LaZrPt2Ge2 (P-3m1)

LaZrPt2Ge2 was built from LaZrNi2Ge2 (P-3m1) by replacing Ni by Pt.

Method
VASP relaxed the cell in r2SCAN, with PBE PAW potentials (Ge_d, Zr_sv, La, Pt), a 500 eV cutoff, Gaussian smearing of 0.1 eV. That geometry also served for the hybrid HSE06 (VASP). A copy was also relaxed with PBEsol (VASP) and the machine-learned potential MACE-MPA-0.

Computing times, on virtual CPUs of a shared Intel Xeon server
Method | k-points | One run
r2SCAN (VASP) | 10×10×5 | 4.5 min on 8 CPUs
PBEsol (VASP) | 10×10×5 | 2.8 min on 1 CPU
HSE06 (VASP) | 8×8×4 | 14 min on 16 CPUs
MACE-MPA-0 | n/a | under 1 s on 1 CPU
One run is the wall time to compute the 6-atom cell from scratch, at fixed geometry with those k-points, plus any analysis of its bands, orbitals and charges, which differs between methods. HSE06 (VASP) takes its exact exchange from every second k-point along each axis.

A machine-learned potential finds that this structure, once disturbed, distorts and gains at least 13 meV per atom. HSE06 tends to make a metal's bands too wide and its moments too large, so a GGA is often nearer to measurement. The density of states is a broadened average over interpolated bands, and can be 20% or more from the value at the Fermi level itself.

Structure
data_LaZrPt2Ge2
_symmetry_space_group_name_H-M 'P-3m1'
_symmetry_Int_Tables_number 164
_cell_length_a 4.369
_cell_length_b 4.369
_cell_length_c 7.319
_cell_angle_alpha 90
_cell_angle_beta 90
_cell_angle_gamma 120
loop_
_atom_site_label
_atom_site_fract_x
_atom_site_fract_y
_atom_site_fract_z
Pt1 0.3333 0.6667 0.3096
Ge1 0.6667 0.3333 0.2837
Zr1 0 0 0.5
La1 0 0 0

Properties
Property | Method and value
Formation energy (eV/atom) | r2SCAN gives −1.124, PBEsol gives −1.053, MACE-MPA-0 gives −1.030
Volume per atom (Å³) | r2SCAN gives 20.16, PBEsol gives 19.62, MACE-MPA-0 gives 20.59
Bulk modulus (GPa) | MACE-MPA-0 gives 105
Density of states at E_F (states/eV per atom) | r2SCAN gives 0.44, HSE06 gives 0.29, PBEsol gives 0.50

It has no band gap in r2SCAN. It has none in HSE06 either. VdW-DF2 in the program VASP disagrees on the volume per atom, giving 22.17 Å³.

Stability
At 0 K, MACE-MPA-0 finds it unstable, with imaginary vibration at the zone centre (down to 65i cm⁻¹).